Crystal record: Au3Cu2Hg3 (P-4m2)

The starting structure is that of Au3Cu (Pm-3m), with half of the Au replaced by Hg in one ordered arrangement.

GPAW relaxed the cell in PBE, with GPAW's PBE PAW data sets, plane waves to 550 eV, Gaussian smearing of 0.1 eV. A copy was also relaxed with the machine-learned potential MACE-MPA-0.

Computing times, on virtual CPUs of a shared server
Method | k-points | One run
PBE (GPAW) | 10×10×5 | 2.4 min on 4 CPUs
revTPSS (VASP) | 10×10×5 | not given
MACE-MPA-0 | n/a | under 1 s on 1 CPU
One run is the wall time to compute the 8-atom cell from scratch, at fixed geometry with those k-points, plus any analysis of its bands, orbitals and charges, which differs between methods.

A machine-learned potential finds that this structure, once disturbed, distorts and gains at least 27 meV per atom. The density of states is a broadened average over interpolated bands, and can be 20% or more from the value at the Fermi level itself.

data_Au3Cu2Hg3
_symmetry_space_group_name_H-M 'P-4m2'
_symmetry_Int_Tables_number 115
_cell_length_a 4.142
_cell_length_b 4.142
_cell_length_c 8.524
_cell_angle_alpha 90
_cell_angle_beta 90
_cell_angle_gamma 90
loop_
_atom_site_label
_atom_site_fract_x
_atom_site_fract_y
_atom_site_fract_z
Cu1 0 0 0
Cu2 0 0 0.5
Au1 0 0.5 0.2502
Au2 0.5 0.5 0.5
Hg1 0.5 0 0.2623
Hg2 0.5 0.5 0

At 0 K, MACE-MPA-0 finds a vibration that is very soft or unstable. In PBE it is unstable against its elements.

Property | Method and value
Formation energy (eV/atom) | PBE gives 0.092, MACE-MPA-0 gives 0.127
Volume per atom (Å³) | PBE gives 18.28, MACE-MPA-0 gives 18.20
Bulk modulus (GPa) | MACE-MPA-0 gives 94
Density of states at E_F (states/eV per atom) | PBE gives 0.33

It has no band gap in PBE. Local-orbital PBE+D3 in the program CP2K has no result, as it relaxes the crystal to another structure.